Computed properties of IrGe4 (Ccce)

The starting structure is a guess, made by putting other elements into a known structure and scaling its cell.

Method
The geometry is from r2SCAN (our DFT code, 500 eV cutoff) under symmetry constraints. Values from PBEsol (our DFT code) and the machine-learned potential PET-MAD-S 1.6 follow a separate relaxation.

Computing times, on virtual CPUs of a shared AMD EPYC server
Method | k-points | One run
r2SCAN (our DFT code) | 7×7×6 | 98 s on 1 CPU
r2SCAN (VASP) | 7×7×6 | not given
PBEsol (our DFT code) | 7×7×6 | 57 s on 1 CPU
r2SCAN+SOC (our DFT code) | 7×7×6 | 1.8 min on 2 CPUs
HSE06 (our DFT code) | 7×7×6 | 2.1 min on 8 CPUs
HSEsol (our DFT code) | 7×7×6 | 1.7 min on 8 CPUs
PET-MAD-S 1.6 | n/a | under 1 s on 1 CPU
One run is the wall time to compute the 10-atom cell from scratch, at fixed geometry with those k-points, plus any analysis of its bands, orbitals and charges, which differs between methods.

The density of states is a broadened average over interpolated bands, and can be 20% or more from the value at the Fermi level itself.

Structure
The crystal is orthorhombic, Ccce (No. 68, origin choice 1), with a = 5.677 Å, b = 10.638 Å, c = 5.728 Å. Its sites are Ge 16i (0.174, 0.1353, 0.168); Ir 4b (0, 0, 1/2).

Properties
Property | r2SCAN | PBEsol | PET-MAD-S 1.6
Formation energy (eV/atom) | −0.023 | −0.146 | −0.067
Volume per atom (Å³) | 17.29 | 17.08 | 17.33
Bulk modulus (GPa) | n/a | 114 | 106
Density of states at E_F (states/eV per atom) | 0.29 | 0.33 | n/a
Highest phonon at Γ (cm⁻¹) | n/a | 226 | 217

It has no band gap in r2SCAN. It has none in HSE06 or HSEsol either.

Experiment
A sample of this composition has been made, with a cell that fits P3121 (Nakamura, 2023).

Stability
At 0 K, PET-MAD-S 1.6 finds no imaginary vibration in a supercell of 80 atoms.